Crystal record: SrCaTiSnO6 (I-4)

SrCaTiSnO6 was derived from SrCaTi2O6 (I-42m; itself made from SrTiO3 by substitution) by replacing 50% of the Ti by Sn in an ordered pattern.

VASP relaxed the cell in PBE, with PBE PAW potentials (O, Ca_sv, Ti_sv, Sr_sv, Sn_d), a 520 eV cutoff, Gaussian smearing of 0.02 eV. That geometry also served for SCAN (GPAW). A copy was also relaxed with the machine-learned potential MACE-MPA-0 and PBEsol (GPAW).

A machine-learned potential finds that this structure, once disturbed, distorts and gains at least 14 meV per atom.

Band gap (eV): PBE gives 2.84, SCAN gives 3.32, PBEsol gives 3.10
Formation energy (eV/atom): PBE gives −2.667, MACE-MPA-0 gives −2.820, PBEsol gives −2.757
Volume per atom (Å³): PBE gives 12.60, MACE-MPA-0 gives 12.56, PBEsol gives 12.15
Harmonic-mean electron mass (m_e): PBE gives 0.662, PBEsol gives 0.748
Mean electronic permittivity: PBE gives 5.01

In PBE the gap is direct; the valence edge is mainly O p; the conduction edge is mainly Ti d and Sn s.

At 0 K, PBE finds it unstable, with imaginary vibration at the zone centre (down to 110i cm⁻¹).

data_SrCaTiSnO6
_symmetry_space_group_name_H-M 'I-4'
_symmetry_Int_Tables_number 82
_cell_length_a 5.585
_cell_length_b 5.585
_cell_length_c 8.079
_cell_angle_alpha 90
_cell_angle_beta 90
_cell_angle_gamma 90
loop_
_atom_site_label
_atom_site_fract_x
_atom_site_fract_y
_atom_site_fract_z
O1 0.3131 0.3002 0.2392
O2 0.5 0 0.0063
Ca1 0 0 0.5
Sn1 0 0.5 0.25
Ti1 0.5 0 0.25
Sr1 0 0 0

Ca has 8 O at 2.46 to 2.79 Å.

Computing times, on virtual CPUs of a shared server
Method | k-points | One run
PBE (VASP) | 6×6×6 | not given
PBEsol (GPAW) | 6×6×6 | 4.1 min on 4 CPUs
SCAN (GPAW) | 6×6×6 | 11 min on 6 CPUs
MACE-MPA-0 | n/a | under 1 s on 1 CPU
One run is the wall time to compute the 10-atom cell from scratch, at fixed geometry with those k-points, plus any analysis of its bands, orbitals and charges, which differs between methods.